Orthorhombic AgHg2InTe2Se2 from first principles

AgHg2InTe2Se2 was modelled from AgHg2InSe4 (I-42m) by replacing 50% of the Se by Te in an ordered pattern.

Method
We optimised the atoms and lattice with plane-wave r2SCAN in our DFT code, keeping the symmetry. For comparison we relaxed it with the hybrid HSE06 (VASP).

Computing times, on virtual CPUs of a shared AMD EPYC server
Method | k-points | One run
r2SCAN (our DFT code) | 5×5×5 | 2.3 min on 1 CPU
r2SCAN (VASP) | 5×5×5 | not given
MS0 (VASP) | 5×5×5 | not given
LAK (VASP) | 5×5×5 | not given
LC-ωPBE (our DFT code) | 3×3×3 | 91 s on 2 CPUs
HSE06 (VASP) | 3×3×3 | not given
One run is the wall time to compute the 8-atom cell from scratch, at fixed geometry with those k-points, plus any analysis of its bands, orbitals and charges, which differs between methods. Semilocal runs correct the energies, forces and stresses of LC-ωPBE (our DFT code) and HSE06 (VASP) for a coarse k-mesh, and a single run's time leaves them out.

Spin-orbit coupling is left out of the properties listed below, though the crystal holds Hg and Te. The HSE06 k-mesh is coarse, which can put its gap about 0.1 eV off.

Structure
The crystal is orthorhombic (Fmm2). Its primitive cell in JSON:
{"lattice_angstrom": [[-3.1851, 3.1851, 6.2618], [3.1851, -3.1851, 6.2618], [3.1821, 3.1821, -6.2618]], "species": ["Se", "Se", "Te", "Te", "Ag", "In", "Hg", "Hg"], "fractional": [[0.1346, 0.6234, 0.0], [0.6234, 0.1346, 0.0], [0.3672, 0.3672, 0.4896], [0.8776, 0.8776, 0.5104], [0.987, 0.987, 0.0], [0.4946, 0.4946, 0.0], [0.2578, 0.7578, 0.5], [0.7578, 0.2578, 0.5]]}

Properties
Band gap (eV): r2SCAN gives 0.00, HSE06 gives 0.40
Formation energy (eV/atom): r2SCAN gives −0.329, HSE06 gives −0.378
Volume per atom (Å³): r2SCAN gives 31.73, HSE06 gives 31.73

It has no band gap in r2SCAN. LC-ωPBE typically makes a semiconductor's gap 4.5 eV too wide. The hybrid LC-ωPBE in our DFT code disagrees on the band gap, giving 4.78 eV. The hybrid LC-ωPBE in the program VASP has no result, as it failed a test of convergence.

Stability
At 0 K, r2SCAN finds no imaginary vibration at the zone centre. Its r2SCAN energy of mixing from AgHg2InSe4 and AgHg2InTe4 in the I-42m structure is +12 meV/atom.